Relaxed structures: Sn3TiS4Se4

In Sn3TiS4Se4, one Sn atom in 12 (site 3 of 3) was replaced by Sc or Zr. All runs used one cell of 48 atoms, in which the atoms and the lattice relaxed.

Sc substituting for Sn (site 3 of 3) in Sn3TiS4Se4 (P3m1), 1 in 12, spin-polarized, relaxed in PBE+D3(BJ):
{"group": "P3m1", "cell": {"a": 7.369, "c": 23.245}, "sites": [["S", "1b", "1/3", "2/3", 0.5582], ["S", "1c", "2/3", "1/3", 0.1911], ["S", "1c", "2/3", "1/3", 0.6767], ["S", "1c", "2/3", "1/3", 0.9339], ["S", "3d", 0.1663, 0.3326, 0.9337], ["S", "3d", 0.1667, 0.3333, 0.6767], ["S", "3d", 0.1703, 0.3405, 0.1905], ["S", "3d", 0.3334, 0.1667, 0.5583], ["Sc", "1a", 0, 0, 0.2465], ["Se", "1b", "1/3", "2/3", 0.0676], ["Se", "1b", "1/3", "2/3", 0.3258], ["Se", "1b", "1/3", "2/3", 0.8107], ["Se", "1c", "2/3", "1/3", 0.4407], ["Se", "3d", 0.1663, 0.3327, 0.4405], ["Se", "3d", 0.323, 0.1615, 0.3239], ["Se", "3d", 0.3334, 0.1667, 0.8107], ["Se", "3d", 0.3335, 0.1668, 0.068], ["Sn", "1a", 0, 0, 0.7406], ["Sn", "1a", 0, 0, 0.998], ["Sn", "3d", 0.0002, 0.5001, 0.2544], ["Sn", "3d", 0.0004, 0.5002, 0.9978], ["Sn", "3d", 0.5, 0, 0.7406], ["Ti", "1a", 0, 0, 0.5066], ["Ti", "3d", 0.5001, 0.0003, 0.506]]}

Zr substituting for Sn (site 3 of 3) in Sn3TiS4Se4 (P3m1), 1 in 12, relaxed in PBE+D3(BJ):
{"group": "P3m1", "cell": {"a": 7.382, "c": 23.452}, "sites": [["S", "1b", "1/3", "2/3", 0.5579], ["S", "1c", "2/3", "1/3", 0.1917], ["S", "1c", "2/3", "1/3", 0.6782], ["S", "1c", "2/3", "1/3", 0.9333], ["S", "3d", 0.1663, 0.3326, 0.9333], ["S", "3d", 0.1668, 0.3336, 0.678], ["S", "3d", 0.1723, 0.3447, 0.1892], ["S", "3d", 0.3324, 0.1662, 0.5601], ["Se", "1b", "1/3", "2/3", 0.0657], ["Se", "1b", "1/3", "2/3", 0.324], ["Se", "1b", "1/3", "2/3", 0.8107], ["Se", "1c", "2/3", "1/3", 0.4426], ["Se", "3d", 0.1674, 0.3347, 0.443], ["Se", "3d", 0.3143, 0.1572, 0.3215], ["Se", "3d", 0.333, 0.1665, 0.8106], ["Se", "3d", 0.3339, 0.167, 0.0662], ["Sn", "1a", 0, 0, 0.741], ["Sn", "1a", 0, 0, 0.9968], ["Sn", "3d", 0.0003, 0.5001, 0.9964], ["Sn", "3d", 0.5, 0.0001, 0.7412], ["Sn", "3d", 0.5022, 0.0045, 0.2566], ["Ti", "1a", 0, 0, 0.5006], ["Ti", "3d", 0.5049, 0.0098, 0.5102], ["Zr", "1a", 0, 0, 0.239]]}
